Relaxed structures: LaAuSn

Biaxial strain was applied to LaAuSn in the (0001) plane. Positive strain is tensile. The atoms and the rest of the lattice relaxed, so that the only stress is the imposed one.

LaAuSn (P63mc), relaxed in r2SCAN+D3(BJ) (our DFT code):
{"group": "P6_3mc", "cell": {"a": 4.749, "c": 7.938}, "sites": [["Au", "2b", "1/3", "2/3", 0.2], ["La", "2a", 0, 0, 0.4995], ["Sn", "2b", "1/3", "2/3", 0.7762]]}

LaAuSn (P63mc), relaxed in OFR2 (VASP):
{"group": "P6_3mc", "cell": {"a": 4.736, "c": 7.881}, "sites": [["Au", "2b", "1/3", "2/3", 0.197], ["La", "2a", 0, 0, 0.0009], ["Sn", "2b", "1/3", "2/3", 0.7778]]}

LaAuSn (P63mc), relaxed in HSE06 (our DFT code):
{"group": "P6_3mc", "cell": {"a": 4.784, "c": 7.894}, "sites": [["Au", "2b", "1/3", "2/3", 0.1973], ["La", "2a", 0, 0, 0.5], ["Sn", "2b", "1/3", "2/3", 0.7785]]}

LaAuSn (P63mc), relaxed in vdW-DF (SIESTA):
{"group": "P6_3mc", "cell": {"a": 4.905, "c": 8.105}, "sites": [["Au", "2b", "1/3", "2/3", 0.1967], ["La", "2a", 0, 0, 0.0006], ["Sn", "2b", "1/3", "2/3", 0.7784]]}

LaAuSn (P63mc), -2% biaxial strain in the (0001) plane, relaxed in r2SCAN (our DFT code):
{"group": "P6_3mc", "cell": {"a": 4.665, "c": 8.348}, "sites": [["Au", "2b", "1/3", "2/3", 0.2108], ["La", "2a", 0, 0, 0.4967], ["Sn", "2b", "1/3", "2/3", 0.7681]]}

LaAuSn (P63mc), -2% biaxial strain in the (0001) plane, relaxed in PBEsol (our DFT code):
{"group": "P6_3mc", "cell": {"a": 4.657, "c": 7.954}, "sites": [["Au", "2b", "1/3", "2/3", 0.2001], ["La", "2a", 0, 0, 0.4996], ["Sn", "2b", "1/3", "2/3", 0.776]]}

LaAuSn (P63mc), -2% biaxial strain in the (0001) plane, relaxed in r2SCAN+D3(BJ) (our DFT code):
{"group": "P6_3mc", "cell": {"a": 4.655, "c": 8.191}, "sites": [["Au", "2b", "1/3", "2/3", 0.2075], ["La", "2a", 0, 0, 0.4973], ["Sn", "2b", "1/3", "2/3", 0.7708]]}

LaAuSn (P63mc), -2% biaxial strain in the (0001) plane, relaxed in OFR2 (VASP):
{"group": "P6_3mc", "cell": {"a": 4.642, "c": 8.114}, "sites": [["Au", "2b", "1/3", "2/3", 0.2036], ["La", "2a", 0, 0, 0.499], ["Sn", "2b", "1/3", "2/3", 0.7731]]}

LaAuSn (P63mc), -2% biaxial strain in the (0001) plane, relaxed in HSE06 (our DFT code):
{"group": "P6_3mc", "cell": {"a": 4.688, "c": 8.121}, "sites": [["Au", "2b", "1/3", "2/3", 0.2046], ["La", "2a", 0, 0, 0.4973], ["Sn", "2b", "1/3", "2/3", 0.7738]]}

LaAuSn (P63mc), -2% biaxial strain in the (0001) plane, relaxed in vdW-DF (SIESTA):
{"group": "P6_3mc", "cell": {"a": 4.807, "c": 8.315}, "sites": [["Au", "2b", "1/3", "2/3", 0.2021], ["La", "2a", 0, 0, 0.4984], ["Sn", "2b", "1/3", "2/3", 0.7752]]}

LaAuSn (P63mc), -1% biaxial strain in the (0001) plane, relaxed in r2SCAN (our DFT code):
{"group": "P6_3mc", "cell": {"a": 4.713, "c": 8.199}, "sites": [["Au", "2b", "1/3", "2/3", 0.2069], ["La", "2a", 0, 0, 0.4975], ["Sn", "2b", "1/3", "2/3", 0.7713]]}

LaAuSn (P63mc), -1% biaxial strain in the (0001) plane, relaxed in PBEsol (our DFT code):
{"group": "P6_3mc", "cell": {"a": 4.705, "c": 7.844}, "sites": [["Au", "2b", "1/3", "2/3", 0.1975], ["La", "2a", 0, 0, 0.0006], ["Sn", "2b", "1/3", "2/3", 0.7776]]}

LaAuSn (P63mc), -1% biaxial strain in the (0001) plane, relaxed in r2SCAN+D3(BJ) (our DFT code):
{"group": "P6_3mc", "cell": {"a": 4.702, "c": 8.055}, "sites": [["Au", "2b", "1/3", "2/3", 0.2038], ["La", "2a", 0, 0, 0.4983], ["Sn", "2b", "1/3", "2/3", 0.7736]]}

LaAuSn (P63mc), -1% biaxial strain in the (0001) plane, relaxed in OFR2 (VASP):
{"group": "P6_3mc", "cell": {"a": 4.689, "c": 7.985}, "sites": [["Au", "2b", "1/3", "2/3", 0.2002], ["La", "2a", 0, 0, 0.0001], ["Sn", "2b", "1/3", "2/3", 0.7755]]}

LaAuSn (P63mc), -1% biaxial strain in the (0001) plane, relaxed in HSE06 (our DFT code):
{"group": "P6_3mc", "cell": {"a": 4.736, "c": 7.998}, "sites": [["Au", "2b", "1/3", "2/3", 0.2008], ["La", "2a", 0, 0, 0.4986], ["Sn", "2b", "1/3", "2/3", 0.7764]]}

LaAuSn (P63mc), -1% biaxial strain in the (0001) plane, relaxed in vdW-DF (SIESTA):
{"group": "P6_3mc", "cell": {"a": 4.856, "c": 8.202}, "sites": [["Au", "2b", "1/3", "2/3", 0.1997], ["La", "2a", 0, 0, 0.4992], ["Sn", "2b", "1/3", "2/3", 0.7768]]}

LaAuSn (P63mc), +1% biaxial strain in the (0001) plane, relaxed in r2SCAN (our DFT code):
{"group": "P6_3mc", "cell": {"a": 4.808, "c": 7.944}, "sites": [["Au", "2b", "1/3", "2/3", 0.1973], ["La", "2a", 0, 0, 0.0008], ["Sn", "2b", "1/3", "2/3", 0.7775]]}

LaAuSn (P63mc), +1% biaxial strain in the (0001) plane, relaxed in PBEsol (our DFT code):
{"group": "P6_3mc", "cell": {"a": 4.8, "c": 7.659}, "sites": [["Au", "2b", "1/3", "2/3", 0.1926], ["La", "2a", 0, 0, 0.003], ["Sn", "2b", "1/3", "2/3", 0.7801]]}

LaAuSn (P63mc), +1% biaxial strain in the (0001) plane, relaxed in r2SCAN+D3(BJ) (our DFT code):
{"group": "P6_3mc", "cell": {"a": 4.797, "c": 7.83}, "sites": [["Au", "2b", "1/3", "2/3", 0.1962], ["La", "2a", 0, 0, 0.001], ["Sn", "2b", "1/3", "2/3", 0.7785]]}

LaAuSn (P63mc), +1% biaxial strain in the (0001) plane, relaxed in OFR2 (VASP):
{"group": "P6_3mc", "cell": {"a": 4.784, "c": 7.77}, "sites": [["Au", "2b", "1/3", "2/3", 0.1937], ["La", "2a", 0, 0, 0.0023], ["Sn", "2b", "1/3", "2/3", 0.7796]]}

LaAuSn (P63mc), +1% biaxial strain in the (0001) plane, relaxed in HSE06 (our DFT code):
{"group": "P6_3mc", "cell": {"a": 4.832, "c": 7.809}, "sites": [["Au", "2b", "1/3", "2/3", 0.1941], ["La", "2a", 0, 0, 0.0014], ["Sn", "2b", "1/3", "2/3", 0.7802]]}

LaAuSn (P63mc), +1% biaxial strain in the (0001) plane, relaxed in vdW-DF (SIESTA):
{"group": "P6_3mc", "cell": {"a": 4.954, "c": 8.02}, "sites": [["Au", "2b", "1/3", "2/3", 0.1947], ["La", "2a", 0, 0, 0.0016], ["Sn", "2b", "1/3", "2/3", 0.7794]]}

LaAuSn (P63mc), +2% biaxial strain in the (0001) plane, relaxed in r2SCAN (our DFT code):
{"group": "P6_3mc", "cell": {"a": 4.856, "c": 7.841}, "sites": [["Au", "2b", "1/3", "2/3", 0.193], ["La", "2a", 0, 0, 0.0028], ["Sn", "2b", "1/3", "2/3", 0.7799]]}

LaAuSn (P63mc), +2% biaxial strain in the (0001) plane, relaxed in PBEsol (our DFT code):
{"group": "P6_3mc", "cell": {"a": 4.847, "c": 7.583}, "sites": [["Au", "2b", "1/3", "2/3", 0.1904], ["La", "2a", 0, 0, 0.0043], ["Sn", "2b", "1/3", "2/3", 0.7811]]}

LaAuSn (P63mc), +2% biaxial strain in the (0001) plane, relaxed in r2SCAN+D3(BJ) (our DFT code):
{"group": "P6_3mc", "cell": {"a": 4.845, "c": 7.738}, "sites": [["Au", "2b", "1/3", "2/3", 0.1927], ["La", "2a", 0, 0, 0.0026], ["Sn", "2b", "1/3", "2/3", 0.7804]]}

LaAuSn (P63mc), +2% biaxial strain in the (0001) plane, relaxed in OFR2 (VASP):
{"group": "P6_3mc", "cell": {"a": 4.831, "c": 7.683}, "sites": [["Au", "2b", "1/3", "2/3", 0.1905], ["La", "2a", 0, 0, 0.004], ["Sn", "2b", "1/3", "2/3", 0.7812]]}

LaAuSn (P63mc), +2% biaxial strain in the (0001) plane, relaxed in HSE06 (our DFT code):
{"group": "P6_3mc", "cell": {"a": 4.88, "c": 7.733}, "sites": [["Au", "2b", "1/3", "2/3", 0.1911], ["La", "2a", 0, 0, 0.0029], ["Sn", "2b", "1/3", "2/3", 0.7816]]}

LaAuSn (P63mc), +2% biaxial strain in the (0001) plane, relaxed in vdW-DF (SIESTA):
{"group": "P6_3mc", "cell": {"a": 5.003, "c": 7.94}, "sites": [["Au", "2b", "1/3", "2/3", 0.1929], ["La", "2a", 0, 0, 0.0025], ["Sn", "2b", "1/3", "2/3", 0.7802]]}

LaAuSn (P63mc), +2% biaxial strain in the (0001) plane, other dimensions held, relaxed in r2SCAN (our DFT code):
{"group": "P6_3mc", "cell": {"a": 4.856, "c": 8.065}, "sites": [["Au", "2b", "1/3", "2/3", 0.1964], ["La", "2a", 0, 0, 0.002], ["Sn", "2b", "1/3", "2/3", 0.7772]]}

LaAuSn (P63mc), +2% biaxial strain in the (0001) plane, other dimensions held, relaxed in PBEsol (our DFT code):
{"group": "P6_3mc", "cell": {"a": 4.847, "c": 7.745}, "sites": [["Au", "2b", "1/3", "2/3", 0.1903], ["La", "2a", 0, 0, 0.0046], ["Sn", "2b", "1/3", "2/3", 0.7808]]}

LaAuSn (P63mc), +2% biaxial strain in the (0001) plane, other dimensions held, relaxed in r2SCAN+D3(BJ) (our DFT code):
{"group": "P6_3mc", "cell": {"a": 4.845, "c": 7.936}, "sites": [["Au", "2b", "1/3", "2/3", 0.1947], ["La", "2a", 0, 0, 0.0023], ["Sn", "2b", "1/3", "2/3", 0.7787]]}

LaAuSn (P63mc), +2% biaxial strain in the (0001) plane, other dimensions held, relaxed in OFR2 (VASP):
{"group": "P6_3mc", "cell": {"a": 4.831, "c": 7.877}, "sites": [["Au", "2b", "1/3", "2/3", 0.1915], ["La", "2a", 0, 0, 0.0041], ["Sn", "2b", "1/3", "2/3", 0.7801]]}

LaAuSn (P63mc), +2% biaxial strain in the (0001) plane, other dimensions held, relaxed in HSE06 (our DFT code):
{"group": "P6_3mc", "cell": {"a": 4.88, "c": 7.895}, "sites": [["Au", "2b", "1/3", "2/3", 0.1924], ["La", "2a", 0, 0, 0.0027], ["Sn", "2b", "1/3", "2/3", 0.7806]]}

LaAuSn (P63mc), +2% biaxial strain in the (0001) plane, other dimensions held, relaxed in vdW-DF (SIESTA):
{"group": "P6_3mc", "cell": {"a": 5.003, "c": 8.108}, "sites": [["Au", "2b", "1/3", "2/3", 0.1928], ["La", "2a", 0, 0, 0.0032], ["Sn", "2b", "1/3", "2/3", 0.7796]]}
